Relaxed structures: Hf2Zr3Ti3N8

Biaxial strain was applied to Hf2Zr3Ti3N8 in the (001) plane. Positive strain is tensile. Indices refer to the conventional cell of the ordered crystal (P2/m). The atoms and the rest of the lattice relaxed, so that the only stress is the imposed one.

Hf2Zr3Ti3N8 (P2/m), -1.5% biaxial strain in the (001) plane, relaxed in PBEsol (VASP):
{"group": "P2/m", "cell": {"a": 6.147, "b": 3.082, "c": 8.91, "beta": 90.37}, "sites": [["Hf", "1c", 0, 0, 0.5], ["Hf", "1d", 0.5, 0, 0], ["N", "2m", 0.0113, 0, 0.7464], ["N", "2m", 0.4862, 0, 0.747], ["N", "2n", 0.2551, 0.5, 0.9951], ["N", "2n", 0.2564, 0.5, 0.5057], ["Ti", "1g", 0.5, 0, 0.5], ["Ti", "2n", 0.252, 0.5, 0.7448], ["Zr", "1a", 0, 0, 0], ["Zr", "2n", 0.2542, 0.5, 0.2547]]}

Hf2Zr3Ti3N8 (P2/m), -3% biaxial strain in the (001) plane, relaxed in PBEsol (VASP):
{"group": "P2/m", "cell": {"a": 6.053, "b": 3.035, "c": 8.964, "beta": 90.35}, "sites": [["Hf", "1c", 0, 0, 0.5], ["Hf", "1d", 0.5, 0, 0], ["N", "2m", 0.0125, 0, 0.7464], ["N", "2m", 0.4854, 0, 0.7472], ["N", "2n", 0.2547, 0.5, 0.9952], ["N", "2n", 0.2579, 0.5, 0.5054], ["Ti", "1g", 0.5, 0, 0.5], ["Ti", "2n", 0.2515, 0.5, 0.7445], ["Zr", "1a", 0, 0, 0], ["Zr", "2n", 0.2536, 0.5, 0.2547]]}

Hf2Zr3Ti3N8 (P2/m), -4.5% biaxial strain in the (001) plane, relaxed in PBEsol (VASP):
{"group": "P2/m", "cell": {"a": 5.959, "b": 2.989, "c": 9.014, "beta": 90.29}, "sites": [["Hf", "1c", 0, 0, 0.5], ["Hf", "1d", 0.5, 0, 0], ["N", "2m", 0.0135, 0, 0.7464], ["N", "2m", 0.4847, 0, 0.7475], ["N", "2n", 0.2543, 0.5, 0.9953], ["N", "2n", 0.2593, 0.5, 0.5053], ["Ti", "1g", 0.5, 0, 0.5], ["Ti", "2n", 0.2512, 0.5, 0.7439], ["Zr", "1a", 0, 0, 0], ["Zr", "2n", 0.2531, 0.5, 0.2548]]}

Hf2Zr3Ti3N8 (P2/m), -4.5% biaxial strain in the (001) plane, other dimensions held, relaxed in PBEsol (VASP):
{"group": "P2/m", "cell": {"a": 5.959, "b": 2.989, "c": 8.854, "beta": 90.35}, "sites": [["Hf", "1c", 0, 0, 0.5], ["Hf", "1d", 0.5, 0, 0], ["N", "2m", 0.0135, 0, 0.7467], ["N", "2m", 0.4848, 0, 0.7468], ["N", "2n", 0.2543, 0.5, 0.9942], ["N", "2n", 0.2592, 0.5, 0.5058], ["Ti", "1g", 0.5, 0, 0.5], ["Ti", "2n", 0.2514, 0.5, 0.745], ["Zr", "1a", 0, 0, 0], ["Zr", "2n", 0.2532, 0.5, 0.2543]]}
